La5Ga3 (P63/mcm)

La5Ga3 was built from Y5Ga3 (P63/mcm) by replacing Y by La.

Method
Structure relaxed by r2SCAN in the program VASP. Also run on that structure: LDA (GPAW). Relaxed separately: PBEsol (VASP) and the machine-learned potential PET-OMAD-S.

Computing times, on virtual CPUs of a shared Intel Xeon server
Method | k-points | One run
r2SCAN (VASP) | 4×4×5 | not given
PBEsol (VASP) | 4×4×5 | not given
LDA (GPAW) | 4×4×5 | 46 min on 2 CPUs
r2SCAN+rVV10 (VASP) | 4×4×5 | not given
PET-OMAD-S | n/a | under 1 s on 1 CPU
One run is the wall time to compute the 16-atom cell from scratch, at fixed geometry with those k-points, plus any analysis of its bands, orbitals and charges, which differs between methods.

A machine-learned potential finds that this structure, once disturbed, distorts and gains at least 31 meV per atom. The density of states is a broadened average over interpolated bands, and can be 20% or more from the value at the Fermi level itself.

Structure
data_La5Ga3
_symmetry_space_group_name_H-M 'P63/mcm'
_symmetry_Int_Tables_number 193
_cell_length_a 8.945
_cell_length_b 8.945
_cell_length_c 7.221
_cell_angle_alpha 90
_cell_angle_beta 90
_cell_angle_gamma 120
loop_
_atom_site_label
_atom_site_fract_x
_atom_site_fract_y
_atom_site_fract_z
Ga1 0 0.5955 0.25
La1 0.3333 0.6667 0
La2 0 0.2428 0.25

Properties
Property | Method and value
Formation energy (eV/atom) | r2SCAN gives −0.509, PBEsol gives −0.400, PET-OMAD-S gives −0.435
Volume per atom (Å³) | r2SCAN gives 31.28, PBEsol gives 28.98, PET-OMAD-S gives 29.10
Density of states within 0.4 eV of E_F (states/eV per atom) | r2SCAN gives 1.02, PBEsol gives 1.32, LDA gives 1.26

It has no band gap in r2SCAN, and the states at the Fermi level are mainly La d and Ga p.

Stability
At 0 K, PET-OMAD-S finds it unstable, with imaginary vibration at the zone centre (down to 77i cm⁻¹).